Computed properties of Ag2In2TeSe3 (Fmm2)

This crystal was built from AgInTe2 (P-4m2) by replacing 75% of the Te by Se in an ordered pattern.

Method
We optimised the atoms and lattice with plane-wave PBEsol, keeping the symmetry. For comparison we relaxed it with the machine-learned potential MACE-MPA-0.

Computing times, on virtual CPUs of a shared Intel Xeon (Granite Rapids) server
Method | k-points | One run
PBEsol | 4×4×4 | 83 s on 1 CPU
MACE-MPA-0 | n/a | under 1 s on 1 CPU
One run is the wall time to compute the 8-atom cell from scratch, at fixed geometry with those k-points, plus any analysis of its bands, orbitals and charges, which differs between methods.

Structure
data_Ag2In2TeSe3
_symmetry_space_group_name_H-M 'Fmm2'
_symmetry_Int_Tables_number 42
_cell_length_a 8.488
_cell_length_b 8.652
_cell_length_c 12.462
_cell_angle_alpha 90
_cell_angle_beta 90
_cell_angle_gamma 90
loop_
_atom_site_label
_atom_site_fract_x
_atom_site_fract_y
_atom_site_fract_z
Ag1 0.2648 0 0.2442
In1 0 0.2427 0.0039
Se1 0.25 0.25 0.1286
Se2 0 0 0.8784
Te1 0 0 0.3683

In has 3 Se at 2.62 to 2.63 and 1 Te at 2.79 Å; Ag has 3 Se at 2.60 and 1 Te at 2.73 Å.

Properties
Property | Method and value
Formation energy (eV/atom) | PBEsol gives −0.317, MACE-MPA-0 gives −0.398
Volume per atom (Å³) | PBEsol gives 28.60, MACE-MPA-0 gives 30.54
Bulk modulus (GPa) | PBEsol gives 51, MACE-MPA-0 gives 39
Shear modulus (GPa) | PBEsol gives 14, MACE-MPA-0 gives 11
Debye temperature from elasticity (K) | PBEsol gives 170, MACE-MPA-0 gives 154

It has no band gap in PBEsol.

Stability
At 0 K, PBEsol finds no imaginary vibration at the zone centre. Its PBEsol energy of mixing from AgInTe2 and AgInSe2 in the P-4m2 structure is +6 meV/atom.